Relaxed structures: Ag8Te23SI8

A second S atom was put on Te sites at different distances from the first, in S-doped AgTe3I. All runs used one cell of 40 atoms, in which the atoms and the lattice relaxed.

Ag8Te23SI8 (P1), relaxed in HSE06:
40
Lattice="-0.0242 10.3711 0.0137 0.0099 -5.2011 -8.7614 -16.3169 0.0403 -0.004" pbc="T T T"
I -13.366 5.198 -8.718
I -13.393 -0.092 -8.628
Te -10.204 -1.983 -7.502
Te -6.102 -2.001 -7.541
Te -10.233 3.215 -7.527
Te -6.123 3.204 -7.548
Te -16.311 1.913 -6.816
Te -16.235 -3.279 -6.74
Ag -4.042 -3.689 -6.618
Ag -4.081 1.516 -6.587
Ag -12.251 -3.642 -6.471
Ag -12.249 1.524 -6.536
Te -8.175 1.848 -6.358
Te -8.146 -3.361 -6.337
Te -2.036 -1.96 -5.649
Te -2.056 3.227 -5.627
Te -14.263 3.261 -5.602
Te -14.243 -1.88 -5.515
I -5.162 -0.042 -4.404
I -5.184 5.195 -4.387
I -11.155 -0.004 -4.337
I -11.111 5.176 -4.349
Te -2.063 1.97 -3.159
Te -1.987 7.172 -3.159
S -14.393 7.515 -3.244
Te -14.284 2.012 -3.132
Te -8.195 3.327 -2.418
Te -8.227 8.512 -2.427
Ag -4.096 3.664 -2.191
Ag -12.345 8.807 -2.163
Ag -4.061 8.824 -2.175
Ag -12.272 3.72 -2.142
Te -16.212 8.621 -2.102
Te -0.024 3.332 -1.951
Te -6.152 7.161 -1.257
Te -10.244 1.977 -1.21
Te -6.133 1.962 -1.25
Te -10.28 7.149 -1.228
I -2.898 -0.008 -0.025
I -2.955 5.186 -0.007

Ag8Te23SI8 (P1), relaxed in PBEsol (doubtful: it relaxed to a cell whose proportions differ from the given one's by over 8%):
40
Lattice="-0.019 9.2882 0.0362 0.0086 -4.6772 -8.721 -15.9871 0.0297 -0.0015" pbc="T T T"
I -2.741 -0.033 -8.699
I -13.27 -0.011 -8.625
Te -10.008 -1.655 -7.5
Te -5.974 -1.666 -7.518
Te -10.025 3.002 -7.499
Te -5.972 2.986 -7.503
Te -15.963 1.757 -6.873
Te -15.944 -2.931 -6.828
Ag -3.973 -3.312 -6.603
Ag -12.003 -3.257 -6.476
Ag -11.981 1.365 -6.487
Ag -3.983 1.36 -6.534
Te -7.989 -2.98 -6.168
Te -8.004 1.672 -6.185
Te -2.038 -1.637 -5.586
Te -2.026 3.028 -5.56
Te -13.951 -1.591 -5.499
Te -13.931 3.062 -5.538
I -5.182 -0.043 -4.356
I -10.816 -0.031 -4.297
I -10.779 4.629 -4.316
I -5.211 4.637 -4.345
S -14.082 6.56 -3.237
Te -2.025 1.634 -3.136
Te -13.951 1.67 -3.118
Te -1.99 6.239 -3.136
Te -8.019 2.932 -2.542
Te -8.045 7.591 -2.516
Ag -12.153 7.764 -2.162
Ag -12.017 3.338 -2.079
Ag -4.006 3.266 -2.144
Ag -3.973 7.861 -2.128
Te -15.868 7.587 -1.937
Te -15.986 2.981 -1.813
Te -10.046 1.635 -1.195
Te -5.994 1.617 -1.209
Te -10.078 6.267 -1.187
Te -6.013 6.27 -1.196
I -13.185 0.027 -0.003
I -2.711 -0.007 -0.03

Ag8Te23SI8 (P1), relaxed in r2SCAN:
40
Lattice="-0.0138 9.9305 0.0238 0.0064 -4.9885 -8.8496 -16.3626 0.022 -0.0007" pbc="T T T"
I -13.475 -0.029 -8.759
I -13.431 4.952 -8.823
Te -10.246 -1.857 -7.601
Te -6.124 -1.867 -7.624
Te -10.257 3.122 -7.605
Te -6.124 3.114 -7.619
Te -16.346 1.853 -6.899
Te -16.303 -3.143 -6.844
Ag -4.066 -3.518 -6.686
Ag -12.299 -3.476 -6.569
Ag -12.272 1.473 -6.589
Ag -4.084 1.471 -6.632
Te -8.181 -3.191 -6.361
Te -8.19 1.79 -6.375
Te -2.06 -1.834 -5.68
Te -2.061 3.143 -5.653
Te -14.294 -1.791 -5.565
Te -14.286 3.174 -5.632
I -11.156 -0.033 -4.378
I -5.214 -0.044 -4.427
I -11.126 4.969 -4.383
I -5.237 4.966 -4.416
S -14.41 7.073 -3.289
Te -2.056 1.836 -3.183
Te -14.302 1.865 -3.167
Te -1.998 6.778 -3.193
Te -8.208 3.146 -2.478
Te -8.231 8.114 -2.469
Ag -4.1 3.476 -2.195
Ag -12.401 8.332 -2.198
Ag -4.052 8.405 -2.178
Ag -12.3 3.541 -2.145
Te -16.227 8.131 -2.067
Te -16.365 3.198 -1.933
Te -10.272 1.831 -1.218
Te -6.141 1.817 -1.238
Te -10.298 6.782 -1.214
Te -6.15 6.796 -1.235
I -2.918 4.966 0.009
I -2.88 9.921 0.002

Ag4Te11SI4 (P1), close pair, relaxed in HSE06:
40
Lattice="-0.0483 10.3896 0.0294 0.0234 -5.2205 -8.7564 -16.2317 0.0802 -0.0011" pbc="T T T"
I -2.87 -5.18 -8.745
I -13.329 5.238 -8.656
I -13.328 -0.09 -8.604
Te -10.152 -1.977 -7.475
Te -6.06 -1.984 -7.518
Te -10.192 3.239 -7.504
Te -6.084 3.233 -7.523
Te -16.153 -3.258 -6.804
Te -16.232 1.969 -6.843
Ag -4.024 -3.681 -6.581
Ag -4.07 1.515 -6.57
Ag -12.182 1.528 -6.509
Ag -12.184 -3.642 -6.423
Te -8.134 1.861 -6.351
Te -8.095 -3.343 -6.301
Te -1.997 -1.946 -5.668
Te -2.049 3.239 -5.628
Te -14.184 3.288 -5.595
Te -14.185 -1.857 -5.536
I -5.105 -0.058 -4.381
I -11.138 -0.016 -4.301
I -11.058 5.21 -4.295
I -5.141 5.255 -4.31
Te -2.059 1.968 -3.164
Te -1.842 7.252 -3.156
S -14.504 7.594 -3.236
Te -14.224 2.023 -3.131
Te -8.161 3.327 -2.397
S -16.118 8.564 -2.407
Te -8.202 8.579 -2.409
Ag -4.062 3.666 -2.162
Ag -12.224 3.721 -2.117
Ag -12.394 8.845 -2.092
Ag -3.959 8.843 -2.133
Te -0.026 3.331 -1.952
Te -10.206 1.981 -1.177
Te -6.099 1.971 -1.218
Te -10.261 7.207 -1.218
Te -6.119 7.225 -1.246
I -2.936 5.205 0.014

Ag4Te11SI4 (P1), close pair, relaxed in PBEsol (doubtful: it relaxed to a cell whose proportions differ from the given one's by over 8%):
40
Lattice="-0.0438 9.3091 0.0559 0.024 -4.7003 -8.7176 -15.9109 0.0678 0.0044" pbc="T T T"
I -2.697 -4.659 -8.706
I -2.706 -0.011 -8.672
I -13.205 0.016 -8.611
I -13.16 4.672 -8.637
Te -9.963 -1.639 -7.479
Te -5.944 -1.631 -7.498
Te -9.989 3.026 -7.47
Te -5.937 3.017 -7.463
Te -15.867 -2.93 -6.881
Te -15.894 1.773 -6.884
Ag -3.97 -3.296 -6.579
Ag -3.986 1.351 -6.496
Ag -11.941 -3.261 -6.445
Ag -11.909 1.361 -6.442
Te -7.971 1.68 -6.174
Te -7.945 -2.948 -6.137
Te -1.998 -1.639 -5.605
Te -2.012 3.026 -5.566
Te -13.897 -1.583 -5.522
Te -13.866 3.073 -5.536
I -5.124 -0.054 -4.301
I -10.735 4.662 -4.271
I -5.16 4.689 -4.276
I -10.811 -0.056 -4.245
S -14.181 6.616 -3.215
Te -2.021 1.646 -3.131
Te -13.896 1.69 -3.108
Te -1.863 6.278 -3.137
Te -7.986 2.951 -2.524
Te -8.022 7.662 -2.484
S -15.786 7.515 -2.276
Ag -3.966 3.289 -2.101
Ag -11.977 3.355 -2.05
Ag -12.231 7.764 -2.078
Ag -3.851 7.856 -2.082
Te -15.909 3.034 -1.808
Te -5.963 1.649 -1.176
Te -10.008 1.655 -1.166
Te -10.065 6.326 -1.17
Te -5.977 6.341 -1.171

Ag4Te11SI4 (P1), close pair, relaxed in r2SCAN:
40
Lattice="-0.0349 9.9497 0.0402 0.0202 -5.0083 -8.8402 -16.276 0.0557 0.0054" pbc="T T T"
I -2.832 -4.977 -8.826
I -2.878 -0.012 -8.811
I -13.403 4.979 -8.768
I -13.407 -0.012 -8.744
Te -10.195 -1.852 -7.573
Te -6.084 -1.851 -7.597
Te -10.215 3.144 -7.574
Te -6.085 3.144 -7.578
Te -16.219 -3.131 -6.89
Te -16.267 1.886 -6.921
Ag -4.042 -3.509 -6.656
Ag -4.078 1.466 -6.597
Ag -12.239 -3.483 -6.537
Ag -12.199 1.467 -6.55
Te -8.15 1.802 -6.355
Te -8.131 -3.178 -6.325
Te -2.02 -1.823 -5.686
Te -14.233 -1.77 -5.586
Te -2.048 3.144 -5.649
Te -14.211 3.183 -5.623
I -5.163 -0.061 -4.389
I -11.132 -0.058 -4.338
I -11.085 5.006 -4.33
I -5.17 5.027 -4.336
S -14.514 7.154 -3.266
Te -2.046 1.83 -3.18
Te -14.241 1.864 -3.159
Te -1.85 6.852 -3.178
Te -8.171 3.159 -2.456
S -16.123 8.089 -2.377
Te -8.2 8.173 -2.443
Ag -4.055 3.48 -2.157
Ag -12.256 3.541 -2.12
Ag -12.452 8.352 -2.12
Ag -3.94 8.415 -2.131
Te -16.276 3.23 -1.924
Te -10.229 1.841 -1.19
Te -6.106 1.834 -1.21
Te -10.274 6.834 -1.198
Te -6.109 6.858 -1.211

Ag4Te11SI4 (P1), middle pair, relaxed in HSE06:
40
Lattice="-0.0007 10.3902 0.0073 0.0006 -5.201 -8.7207 -16.2179 0.0018 0.0004" pbc="T T T"
I -13.348 5.181 -8.707
I -2.869 5.179 -8.712
I -13.324 -0.133 -8.595
I -2.893 -0.135 -8.601
Te -10.152 -2.045 -7.469
Te -6.063 -2.046 -7.472
Te -10.163 3.197 -7.519
Te -6.053 3.196 -7.523
Te 0.002 1.89 -6.814
Te 0.002 -3.299 -6.669
Ag -12.215 -3.695 -6.462
Ag -3.999 -3.698 -6.468
Ag -12.163 1.496 -6.523
Ag -4.053 1.494 -6.529
Te -8.107 1.832 -6.351
Te -8.107 -3.43 -6.295
Te -14.169 3.245 -5.602
Te -2.047 3.244 -5.605
Te -14.175 -1.895 -5.519
Te -2.041 -1.897 -5.522
I -5.186 5.152 -4.354
I -11.098 -0.065 -4.336
I -5.12 -0.066 -4.341
I -11.033 5.154 -4.349
S -14.38 7.541 -3.245
S -1.84 7.539 -3.248
Te -14.184 1.991 -3.136
Te -2.036 1.989 -3.139
Te -8.111 3.274 -2.407
Te -8.111 8.504 -2.444
Te -0.002 8.703 -2.211
Ag -12.289 8.779 -2.158
Ag -3.933 8.778 -2.163
Ag -12.169 3.686 -2.144
Ag -4.052 3.685 -2.149
Te -0.002 3.361 -1.939
Te -10.18 7.14 -1.266
Te -6.041 7.14 -1.269
Te -10.167 1.92 -1.218
Te -6.053 1.92 -1.221

Ag4Te11SI4 (P1), middle pair, relaxed in PBEsol (doubtful: it relaxed to a cell whose proportions differ from the given one's by over 8%):
40
Lattice="-0.0002 9.27 0.0445 0.0002 -4.6713 -8.694 -15.9024 0.0009 0.0003" pbc="T T T"
I -13.22 -0.034 -8.588
I -2.682 -0.035 -8.589
Te -9.958 -1.698 -7.483
Te -5.942 -1.699 -7.484
Te -9.975 2.966 -7.48
Te -5.926 2.965 -7.481
Te 0 1.759 -6.851
Te 0.001 -2.961 -6.79
Ag -11.962 -3.311 -6.497
Ag -3.938 -3.313 -6.499
Ag -11.924 1.341 -6.447
Ag -3.976 1.34 -6.448
Te -7.95 1.631 -6.182
Te -7.95 -3.022 -6.132
Te -13.878 -1.612 -5.507
Te -2.023 -1.613 -5.508
Te -13.862 3.06 -5.519
Te -2.039 3.06 -5.52
I -10.787 -0.096 -4.28
I -5.116 -0.096 -4.283
I -10.705 4.593 -4.307
I -5.197 4.593 -4.309
S -14.069 6.503 -3.245
S -1.835 6.503 -3.246
Te -13.886 1.671 -3.101
Te -2.018 1.671 -3.102
Te -7.952 2.88 -2.546
Te -7.952 7.56 -2.509
Ag -11.933 3.313 -2.057
Ag -3.971 3.312 -2.058
Ag -12.129 7.665 -2.138
Ag -3.776 7.664 -2.14
Te -0.001 7.56 -2.044
Te 0 3.005 -1.791
Te -9.978 1.582 -1.199
Te -5.925 1.581 -1.2
Te -9.991 6.226 -1.194
Te -5.913 6.225 -1.195
I -13.185 -0.01 -0.038
I -2.717 -0.012 -0.041

Ag4Te11SI4 (P1), middle pair, relaxed in r2SCAN:
40
Lattice="0.0005 9.9099 0.0295 -0.0002 -4.9791 -8.8177 -16.2701 -0.0003 0.0001" pbc="T T T"
I -13.418 -0.05 -8.724
I -2.853 -0.05 -8.724
Te -10.19 -1.894 -7.579
Te -6.08 -1.894 -7.579
Te -10.2 3.096 -7.588
Te -6.07 3.097 -7.589
Te 0 1.85 -6.884
Te 0 -3.156 -6.798
Ag -12.255 -3.517 -6.583
Ag -4.015 -3.517 -6.584
Ag -12.203 1.45 -6.554
Ag -4.067 1.45 -6.555
Te -8.135 1.765 -6.361
Te -8.135 -3.229 -6.324
Te -14.222 -1.801 -5.573
Te -2.048 -1.801 -5.573
Te -14.207 3.167 -5.617
Te -2.063 3.167 -5.618
I -11.113 -0.091 -4.365
I -5.157 -0.09 -4.365
I -11.051 4.944 -4.372
I -5.218 4.945 -4.372
S -14.408 7.034 -3.297
S -1.861 7.034 -3.297
Te -14.23 1.864 -3.151
Te -2.04 1.864 -3.152
Te -8.135 3.103 -2.476
Te -8.135 8.074 -2.468
Te 0 8.117 -2.173
Ag -12.375 8.251 -2.18
Ag -3.895 8.251 -2.181
Ag -12.211 3.514 -2.133
Ag -4.059 3.514 -2.133
Te 0 3.229 -1.915
Te -10.201 1.784 -1.224
Te -6.069 1.784 -1.224
Te -10.215 6.746 -1.227
Te -6.054 6.746 -1.227
I -13.426 9.887 0.002
I -2.843 9.885 0.003

Ag4Te11SI4 (P1), far pair, relaxed in HSE06:
40
Lattice="-0.0621 10.3746 0.0084 0.025 -5.1943 -8.7231 -16.2192 0.1032 -0.0109" pbc="T T T"
I -13.308 -0.038 -8.554
I -13.339 5.149 -8.55
Te -6.052 -1.977 -7.544
Te -10.153 -1.948 -7.471
Te -10.184 3.239 -7.467
Te -6.083 3.21 -7.54
Te -16.115 -3.194 -6.747
Te -16.146 1.993 -6.743
Ag -4.001 -3.671 -6.623
Ag -4.032 1.516 -6.619
Ag -12.161 -3.607 -6.399
Ag -12.192 1.581 -6.395
Te -8.09 -3.334 -6.331
Te -8.121 1.854 -6.327
Te -2.01 -1.931 -5.651
Te -2.041 3.256 -5.647
Te -14.134 -1.812 -5.479
Te -14.165 3.375 -5.475
I -5.126 -0.008 -4.418
I -5.157 5.179 -4.414
I -11.058 0.016 -4.282
I -11.089 5.204 -4.278
Te -1.989 2.01 -3.175
S -14.324 2.392 -3.224
Te -2.02 7.198 -3.171
S -14.355 7.579 -3.22
Te -8.217 3.336 -2.434
Te -8.248 8.523 -2.43
Ag -4.061 3.663 -2.203
Ag -4.092 8.85 -2.199
Te -16.136 3.521 -2.094
Ag -12.302 3.684 -2.121
Te -16.167 8.709 -2.089
Ag -12.333 8.871 -2.117
Te -6.13 1.981 -1.292
Te -6.161 7.168 -1.288
Te -10.257 1.979 -1.209
Te -10.288 7.166 -1.204
I -2.848 0.004 -0.057
I -2.879 5.191 -0.052

Ag4Te11SI4 (P1), far pair, relaxed in PBEsol (doubtful: it relaxed to a cell whose proportions differ from the given one's by over 8%):
40
Lattice="-0.0392 9.2908 0.0416 0.0123 -4.6795 -8.6822 -15.9058 0.0609 -0.0131" pbc="T T T"
I -13.171 0.019 -8.581
I -13.191 4.664 -8.56
Te -5.921 -1.667 -7.506
Te -9.956 -1.63 -7.472
Te -9.976 3.015 -7.452
Te -5.941 2.978 -7.485
Te -15.827 -2.874 -6.828
Te -15.847 1.771 -6.807
Ag -3.919 -3.307 -6.592
Ag -3.938 1.339 -6.571
Ag -11.905 -3.24 -6.4
Ag -11.924 1.405 -6.38
Te -7.942 -2.976 -6.166
Te -7.962 1.669 -6.146
Te -2.005 -1.61 -5.576
Te -2.025 3.036 -5.555
Te -13.848 -1.549 -5.456
Te -13.868 3.096 -5.435
I -5.154 -0.025 -4.367
I -5.173 4.621 -4.346
I -10.758 -0.027 -4.249
I -10.777 4.619 -4.228
S -14.014 1.955 -3.219
S -14.034 6.601 -3.198
Te -1.978 1.626 -3.144
Te -1.997 6.271 -3.123
Te -8.031 2.946 -2.543
Te -8.05 7.591 -2.522
Ag -12.127 3.195 -2.101
Ag -3.975 3.236 -2.145
Ag -12.147 7.84 -2.08
Ag -3.995 7.882 -2.124
Te -15.793 3.012 -1.937
Te -15.813 7.658 -1.916
Te -10.062 1.639 -1.197
Te -5.997 1.618 -1.233
Te -10.082 6.285 -1.176
Te -6.017 6.263 -1.212
I -2.653 -0.013 -0.046
I -2.673 4.632 -0.025

Ag4Te11SI4 (P1), far pair, relaxed in r2SCAN:
40
Lattice="-0.0339 9.9292 0.0272 0.0139 -4.987 -8.8103 -16.2645 0.0544 -0.0052" pbc="T T T"
I -13.389 -0.008 -8.705
I -13.406 4.957 -8.692
Te -6.071 -1.86 -7.614
Te -10.189 -1.837 -7.565
Te -10.206 3.128 -7.552
Te -6.088 3.104 -7.6
Te -16.178 -3.084 -6.839
Te -16.195 1.88 -6.825
Ag -4.022 -3.515 -6.672
Ag -4.039 1.45 -6.659
Ag -12.203 -3.457 -6.491
Ag -12.22 1.508 -6.477
Te -8.124 -3.182 -6.348
Te -8.141 1.782 -6.335
Te -2.036 -1.812 -5.67
Te -2.052 3.152 -5.656
Te -14.185 -1.739 -5.522
Te -14.202 3.226 -5.509
I -5.185 -0.024 -4.428
I -5.202 4.94 -4.414
I -11.083 -0.007 -4.321
I -11.1 4.957 -4.307
S -14.329 2.154 -3.264
S -14.346 7.118 -3.251
Te -1.983 1.836 -3.194
Te -2 6.801 -3.181
Te -8.213 3.148 -2.484
Te -8.23 8.112 -2.471
Ag -4.047 3.452 -2.193
Ag -4.064 8.417 -2.179
Te -16.136 3.239 -2.056
Ag -12.354 3.438 -2.143
Ag -12.37 8.402 -2.129
Te -16.153 8.204 -2.043
Te -6.127 1.822 -1.266
Te -6.144 6.787 -1.252
Te -10.273 1.824 -1.211
Te -10.29 6.788 -1.198
I -2.813 -0.012 -0.037
I -2.83 4.953 -0.024
